Relaxed structures: Ga8PAs7

In Ga8PAs7, every Ga atom was replaced by Al or In. Each began in the structure of Ga8PAs7, and the atoms and the lattice relaxed within its symmetry.

Al8PAs7 (Pm), held on the lattice of Ga8PAs7, relaxed in PBE (VASP):
{"group": "Pm", "cell": {"a": 7.001, "b": 4.043, "c": 13.404, "beta": 100.05}, "sites": [["Al", "1a", 0.0081, 0, 0.0034], ["Al", "1a", 0.2501, 0, 0.7502], ["Al", "1a", 0.4991, 0, 0.4989], ["Al", "1a", 0.7495, 0, 0.2497], ["Al", "1b", 0.0003, 0.5, 0.4992], ["Al", "1b", 0.2486, 0.5, 0.2445], ["Al", "1b", 0.4936, 0.5, 0.0023], ["Al", "1b", 0.7506, 0.5, 0.7517], ["As", "1a", 0.1874, 0, 0.5624], ["As", "1a", 0.4352, 0, 0.3103], ["As", "1a", 0.6877, 0, 0.0623], ["As", "1a", 0.9396, 0, 0.8149], ["As", "1b", 0.4368, 0.5, 0.814], ["As", "1b", 0.6876, 0.5, 0.5627], ["As", "1b", 0.9387, 0.5, 0.3111], ["P", "1b", 0.1871, 0.5, 0.0622]]}
